CoRhNi2Cu3 (P21/m)

This crystal was derived from Co2Ni2Cu3 (R-3m; itself made from Co by substitution) by replacing 50% of the Co by Rh in an ordered pattern.

How was it computed?
The geometry is from PBEsol (VASP, 500 eV cutoff) under symmetry constraints. Values from the machine-learned potential PET-OMat-S and r2SCAN (VASP) follow a separate relaxation.

Computing times, on virtual CPUs of a shared Intel Xeon server
Method | k-points | One run
PBEsol (VASP) | 12×7×2 | not given
r2SCAN (VASP) | 12×7×2 | not given
PET-OMat-S | n/a | under 1 s on 1 CPU
PBEsol+DMFT (w2dynamics) | 14×8×2 | 15 min on 16 CPUs
One run is the wall time to compute the 14-atom cell from scratch, at fixed geometry with those k-points, plus any analysis of its bands, orbitals and charges, which differs between methods. DMFT's k-points and times are for primitive cells, which can have fewer atoms, and one run covers its bands and all the iterations of its loop.

Bulk CoRhNi2Cu3 was computed with parallel spins. At its relaxed geometry under PBEsol, one antiparallel start ends about 20 meV per magnetic atom higher, and no other order was tried.

Where are the atoms?
The crystal is monoclinic (P21/m). Its primitive cell in fractional coordinates:
a, b, c = 2.537, 4.342, 14.5 Å; α, β, γ = 96.23°, 90°, 90°
Rh 0.5 0.0724 0.7105
Rh 0 0.4276 0.2895
Co 0 0.5711 0.7078
Co 0.5 0.9289 0.2922
Ni 0 0.138 0.4306
Ni 0.5 0.6461 0.4314
Ni 0 0.8539 0.5686
Ni 0.5 0.362 0.5694
Cu 0 0.2881 0.8585
Cu 0.5 0.7804 0.8557
Cu 0 0.9982 0.9992
Cu 0.5 0.5018 0.0008
Cu 0 0.7196 0.1443
Cu 0.5 0.2119 0.1415

What does the calculation predict?
Method | Formation energy (eV/atom) | Spin moment per atom (μB) | Volume per atom (Å³) | Bulk modulus (GPa)
PBEsol | 0.048 | 0.47 | 11.34 | n/a
PET-OMat-S | 0.042 | n/a | 11.77 | 151
r2SCAN | n/a | 0.58 | 11.60 | n/a

It has no band gap in PBEsol, and the states at the Fermi level are mainly Ni d and Co d. Dynamical mean-field theory (PBEsol+DMFT in w2dynamics; U = 7.3 eV and J = 0.88 eV on Co d; U = 8.5 eV and J = 0.93 eV on Ni d; U = 4.5 eV and J = 0.67 eV on Rh d) describes the paramagnet at 600 K. Such results depend on U and J. The paramagnet is a metal whose quasiparticles are damped, so its mass enhancement is rough. It has a mass enhancement of 2.1 and unscreened d moments of up to 1.0 μB.

What is known of its stability?
At 0 K, PET-OMat-S finds no imaginary vibration at the zone centre. In PBEsol it is unstable against its elements.